Relaxed structures: FePtNi

The amount of Co in strained FePtNi was varied, by putting it in place of one Fe atom in cells of 27 and 12 atoms. In each cell the atoms and the lattice normal to the strained plane relaxed.

FePtNi (P3m1), under -1% of biaxial strain in the (0001) plane, spin-polarized, relaxed in PBE (VASP):
{"group": "P3m1", "cell": {"a": 2.647, "c": 6.408}, "sites": [["Fe", "1a", 0, 0, 0.3203], ["Ni", "1b", "1/3", "2/3", 0.0144], ["Pt", "1c", "2/3", "1/3", 0.6654]]}

Co substituting for Fe in FePtNi (P3m1), under -1% of biaxial strain in the (0001) plane, 11.1% Co, spin-polarized, relaxed in PBE (VASP):
{"group": "R3m", "cell": {"a": 7.94, "c": 19.2}, "sites": [["Co", "3a", 0, 0, 0.782], ["Fe", "3a", 0, 0, 0.1152], ["Fe", "3a", 0, 0, 0.4489], ["Fe", "18c", 0, 0.3319, 0.7822], ["Ni", "9b", 0.1098, 0.5549, 0.8841], ["Ni", "9b", 0.1103, 0.2207, 0.884], ["Ni", "9b", 0.1109, 0.2218, 0.5509], ["Pt", "9b", 0.2221, 0.111, 0.6672], ["Pt", "9b", 0.2222, 0.4444, 0.0003], ["Pt", "9b", 0.2222, 0.4444, 0.6672]]}

Co substituting for Fe in FePtNi (P3m1), under -1% of biaxial strain in the (0001) plane, 25% Co, spin-polarized, relaxed in PBE (VASP):
{"group": "P3m1", "cell": {"a": 5.293, "c": 6.384}, "sites": [["Co", "1a", 0, 0, 0.3215], ["Fe", "3d", 0.0007, 0.5004, 0.3196], ["Ni", "1c", "2/3", "1/3", 0.0125], ["Ni", "3d", 0.1652, 0.3304, 0.0154], ["Pt", "1b", "1/3", "2/3", 0.6671], ["Pt", "3d", 0.3331, 0.1665, 0.6647]]}
